Relaxed structures: TaNb3AsP3

The amount of Se in TaNb3AsP3 was varied, by putting it in place of one P atom (next to 4 Nb and 2 Ta) in cells of 32 and 16 atoms. In each cell the atoms and the lattice relaxed.

TaNb3AsP3 (C2), relaxed in PBEsol (GPAW):
{"group": "C2", "cell": {"a": 4.739, "b": 11.356, "c": 4.735, "beta": 90.35}, "sites": [["As", "2a", 0, 0.416, 0], ["Nb", "2b", 0, 0.5024, 0.5], ["Nb", "4c", 0.2437, 0.7476, 0.2553], ["P", "2b", 0, 0.9186, 0.5], ["P", "4c", 0.2474, 0.1677, 0.2481], ["Ta", "2a", 0, 0.0018, 0]]}

Se substituting for P (next to 4 Nb and 2 Ta) in TaNb3AsP3 (C2), 8.33% Se, relaxed in r2SCAN (VASP):
32
Lattice="2.4074 -5.7675 4.7798 2.4074 5.7675 4.7798 -9.5385 0 -0.0456" pbc="T T T"
Ta 0.004 -0.048 0.054
Nb -7.142 -0.028 2.35
P -4.755 0.946 2.345
Nb -2.373 -0.036 2.373
P 0.008 0.946 2.4
Nb -1.195 -2.86 3.549
Nb -5.949 -2.812 3.543
Nb -3.587 2.907 3.538
P -3.56 -1.933 3.561
P 1.198 -1.914 3.595
Nb 1.184 2.917 3.562
P -5.954 3.841 3.557
P -1.194 3.826 3.58
As -4.749 -4.793 4.743
Ta -4.751 -0.048 4.692
Ta -2.363 5.74 4.748
As 0.025 -4.813 4.767
Ta 0.024 -0.028 4.778
As -2.364 0.955 4.758
As 2.41 0.975 4.783
P -5.924 -1.927 5.923
P -1.145 -1.942 5.945
Nb -5.929 2.956 5.937
P -3.537 3.854 5.93
Nb -3.523 -2.85 5.964
Nb 1.248 -2.86 5.987
Nb -1.144 2.908 5.976
P 1.221 3.834 5.964
Nb -2.304 -0.057 7.143
Se -4.735 0.941 7.13
Nb 2.373 -0.057 7.162
P 0.034 0.945 7.153

Se substituting for P (next to 4 Nb and 2 Ta) in TaNb3AsP3 (C2), 8.33% Se, relaxed in PBEsol (GPAW):
32
Lattice="2.3922 -5.7003 4.752 2.3922 5.7003 4.752 -9.4854 0 -0.0417" pbc="T T T"
Ta 0.005 -0.042 0.049
Nb -7.104 -0.023 2.34
P -4.729 0.934 2.333
Nb -2.361 -0.032 2.36
P 0.007 0.934 2.388
Nb -5.921 -2.781 3.52
Nb -1.19 -2.824 3.528
P -3.54 -1.917 3.542
Nb -3.569 2.875 3.52
Nb 1.176 2.887 3.54
P -5.92 3.79 3.539
P 1.191 -1.897 3.574
P -1.188 3.775 3.559
As 0.023 -4.755 4.741
As -4.723 -4.735 4.718
Ta -4.727 -0.042 4.672
As -2.352 0.945 4.731
Ta -2.352 5.676 4.722
Ta 0.022 -0.025 4.751
As 2.393 0.965 4.755
Nb -3.506 -2.813 5.933
P -5.895 -1.911 5.892
P -1.142 -1.925 5.913
Nb -5.894 2.919 5.911
Nb -1.14 2.876 5.945
P -3.521 3.803 5.899
P 1.21 3.783 5.931
Nb 1.239 -2.825 5.953
Nb -2.299 -0.051 7.104
Nb 2.361 -0.051 7.12
Se -4.711 0.926 7.092
P 0.031 0.935 7.112

Se substituting for P (next to 4 Nb and 2 Ta) in TaNb3AsP3 (C2), 16.7% Se, relaxed in r2SCAN (VASP):
16
Lattice="2.3878 5.7858 0.0088 -4.7581 0.0001 4.7572 4.7975 -0.0018 4.7966" pbc="T T T"
Ta 2.392 5.738 0.061
P 1.207 3.842 1.202
P 0.008 0.956 2.388
Nb 0.057 5.735 2.392
Nb 4.736 5.733 2.401
Nb 1.187 2.915 3.571
P 3.582 3.839 3.604
P -1.179 3.861 3.585
Ta 2.401 5.734 4.731
As 2.408 0.946 4.788
As -2.37 0.978 4.766
Nb 3.626 2.924 6.006
Nb -1.167 2.958 5.963
P 1.227 3.858 5.96
Se 0.031 0.941 7.165
Nb 1.231 2.967 8.362

Se substituting for P (next to 4 Nb and 2 Ta) in TaNb3AsP3 (C2), 16.7% Se, relaxed in PBEsol (GPAW):
16
Lattice="2.3743 5.7135 0.0077 -4.7327 -0.0002 4.7315 4.7709 -0.0029 4.7698" pbc="T T T"
Ta 2.379 5.671 0.054
P 1.199 3.787 1.195
P 0.008 0.946 2.375
Nb 0.051 5.669 2.378
Nb 4.714 5.667 2.386
Nb 1.18 2.88 3.55
P -1.171 3.804 3.565
P 3.564 3.785 3.582
As -2.358 0.966 4.74
Ta 2.386 5.669 4.709
As 2.394 0.936 4.761
Nb -1.158 2.918 5.934
P 1.218 3.802 5.928
Nb 3.606 2.888 5.972
Se 0.03 0.926 7.126
Nb 1.219 2.927 8.312
